Relaxed structures: Sc6Al6SiN11

A second Si atom was put on N sites at different distances from the first, in Si-doped ScAlN2. All runs used one cell of 24 atoms, in which the atoms and the lattice relaxed.

Sc6Al6SiN11 (Cm), relaxed in PBEsol:
{"group": "Cm", "cell": {"a": 10.547, "b": 6.314, "c": 9.195, "beta": 124.0}, "sites": [["Al", "2a", 0.1642, 0.5, 0.6634], ["Al", "2a", 0.1975, 0, 0.7199], ["Al", "2a", 0.3416, 0, 0.3293], ["Al", "2a", 0.3421, 0.5, 0.3341], ["Al", "4b", 0.0757, 0.2901, 0.3242], ["N", "2a", 0.0852, 0.5, 0.8244], ["N", "2a", 0.0891, 0, 0.8316], ["N", "2a", 0.2383, 0.5, 0.4896], ["N", "2a", 0.4128, 0.5, 0.1721], ["N", "2a", 0.4204, 0, 0.1758], ["N", "4b", 0.1685, 0.259, 0.1732], ["N", "4b", 0.331, 0.2551, 0.8344], ["N", "4b", 0.4914, 0.2357, 0.4808], ["Sc", "2a", 0.0038, 0, 0.0122], ["Sc", "2a", 0.0068, 0.5, 0.0006], ["Sc", "4b", 0.2534, 0.2568, 0.0075], ["Sc", "4b", 0.4221, 0.2601, 0.6632], ["Si", "2a", 0.2138, 0, 0.4805]]}

Sc3Al3SiN5 (Cm), close pair, relaxed in PBEsol:
{"group": "Cm", "cell": {"a": 11.198, "b": 6.326, "c": 9.499, "beta": 122.94}, "sites": [["Al", "2a", 0.0187, 0, 0.7381], ["Al", "2a", 0.4643, 0.5, 0.2963], ["Al", "2a", 0.4854, 0, 0.712], ["Al", "2a", 0.4888, 0, 0.3153], ["Al", "4b", 0.1826, 0.1919, 0.6126], ["N", "2a", 0.2072, 0, 0.7859], ["N", "2a", 0.2561, 0.5, 0.168], ["N", "2a", 0.2625, 0, 0.1728], ["N", "2a", 0.2779, 0, 0.5358], ["N", "4b", 0.0288, 0.257, 0.8629], ["N", "4b", 0.4909, 0.2616, 0.4465], ["N", "4b", 0.499, 0.2506, 0.1675], ["Sc", "2a", 0.0247, 0, 0.0331], ["Sc", "2a", 0.0314, 0.5, 0.0292], ["Sc", "4b", 0.2581, 0.2416, 0.0034], ["Sc", "4b", 0.2747, 0.2395, 0.3467], ["Si", "2a", 0.2445, 0.5, 0.7799], ["Si", "2a", 0.2704, 0.5, 0.5545]]}

Sc3Al3SiN5 (Cm), middle pair, relaxed in PBEsol:
{"group": "Cm", "cell": {"a": 10.352, "b": 6.412, "c": 9.441, "beta": 116.6}, "sites": [["Al", "2a", 0.1689, 0, 0.656], ["Al", "2a", 0.1872, 0.5, 0.6865], ["Al", "2a", 0.2532, 0.5, 0.2265], ["Al", "2a", 0.4055, 0, 0.4586], ["Al", "4b", 0.4548, 0.2664, 0.7061], ["N", "2a", 0.0825, 0.5, 0.8252], ["N", "2a", 0.0888, 0, 0.822], ["N", "2a", 0.2377, 0, 0.4916], ["N", "2a", 0.3974, 0.5, 0.1548], ["N", "4b", 0.0405, 0.272, 0.5601], ["N", "4b", 0.1291, 0.2655, 0.126], ["N", "4b", 0.3353, 0.2571, 0.8156], ["Sc", "2a", 0.0069, 0, 0.0073], ["Sc", "2a", 0.4764, 0, 0.9717], ["Sc", "4b", 0.0756, 0.226, 0.3343], ["Sc", "4b", 0.2332, 0.2616, 0.9684], ["Si", "2a", 0.288, 0.5, 0.4862], ["Si", "2a", 0.3705, 0, 0.1926]]}

Sc3Al3SiN5 (Cm), far pair, relaxed in PBEsol:
{"group": "Cm", "cell": {"a": 10.836, "b": 6.542, "c": 9.169, "beta": 119.46}, "sites": [["Al", "2a", 0.2256, 0.5, 0.7202], ["Al", "2a", 0.2544, 0, 0.7502], ["Al", "2a", 0.3341, 0.5, 0.3272], ["Al", "2a", 0.3379, 0, 0.3229], ["Al", "4b", 0.0692, 0.3018, 0.3355], ["N", "2a", 0.0932, 0.5, 0.8113], ["N", "2a", 0.2164, 0.5, 0.498], ["N", "2a", 0.3906, 0.5, 0.1545], ["N", "2a", 0.421, 0, 0.1723], ["N", "4b", 0.1578, 0.2639, 0.1721], ["N", "4b", 0.3514, 0.2571, 0.8455], ["N", "4b", 0.4462, 0.2476, 0.4339], ["Sc", "2a", 0.021, 0, 0.0532], ["Sc", "2a", 0.0236, 0.5, 0.0129], ["Sc", "4b", 0.2657, 0.2582, 0.0196], ["Sc", "4b", 0.4152, 0.2352, 0.6378], ["Si", "2a", 0.0792, 0, 0.8175], ["Si", "2a", 0.1919, 0, 0.471]]}
